Trigonal TaW5CN5 from first principles

This crystal was derived from TaNb5CN5 (P3m1; itself made from NbN by substitution) by replacing Nb by W.

r2SCAN: meta-GGA DFT (our DFT code), gave the structure
PBEsol: plane-wave DFT (our DFT code), relaxed for itself
PET-OMAD-S: machine-learned potential, relaxed for itself
LDA: plane-wave DFT (VASP), at the r2SCAN geometry

Computing times, on virtual CPUs of a shared Intel Xeon (Granite Rapids) server
Method | k-points | One run
r2SCAN (our DFT code) | 11×11×2 | 2.7 min on 1 CPU
r2SCAN (VASP) | 11×11×2 | not given
PBEsol (our DFT code) | 11×11×2 | 58 s on 1 CPU
LDA (VASP) | 11×11×2 | not given
r2SCAN+rVV10 (VASP) | 11×11×2 | not given
PET-OMAD-S | n/a | under 1 s on 1 CPU
One run is the wall time to compute the 12-atom cell from scratch, at fixed geometry with those k-points, plus any analysis of its bands, orbitals and charges, which differs between methods.

A machine-learned potential finds that this structure, once disturbed, distorts and gains at least 254 meV per atom. The formation energy's elemental references include diamond-cubic C. The density of states is a broadened average over interpolated bands, and can be 20% or more from the value at the Fermi level itself.

Trigonal, P3m1 (No. 156), with a = 3.208 Å, c = 14.428 Å
C 1c (2/3, 1/3, 0.3349)
N 1a (0, 0, 0.0044), 1b (1/3, 2/3, 0.1691), 1a (0, 0, 0.5089), 1b (1/3, 2/3, 0.6864), 1c (2/3, 1/3, 0.8376)
W 1c (2/3, 1/3, 0.0679), 1a (0, 0, 0.2567), 1b (1/3, 2/3, 0.3967), 1c (2/3, 1/3, 0.5882), 1a (0, 0, 0.7268)
Ta 1b (1/3, 2/3, 0.9224)

Method | Formation energy (eV/atom) | Volume per atom (Å³) | Bulk modulus (GPa) | Density of states within 0.4 eV of E_F (states/eV per atom)
r2SCAN | −0.016 | 10.72 | n/a | 0.36
PBEsol | −0.094 | 10.52 | n/a | 0.44
PET-OMAD-S | −0.159 | 10.42 | 274 | n/a
LDA | n/a | n/a | n/a | 0.41

It has no band gap in r2SCAN, and the states at the Fermi level are mainly W d.

At 0 K, PET-OMAD-S finds it unstable, with imaginary vibration in a supercell of 48 atoms (down to 63i cm⁻¹).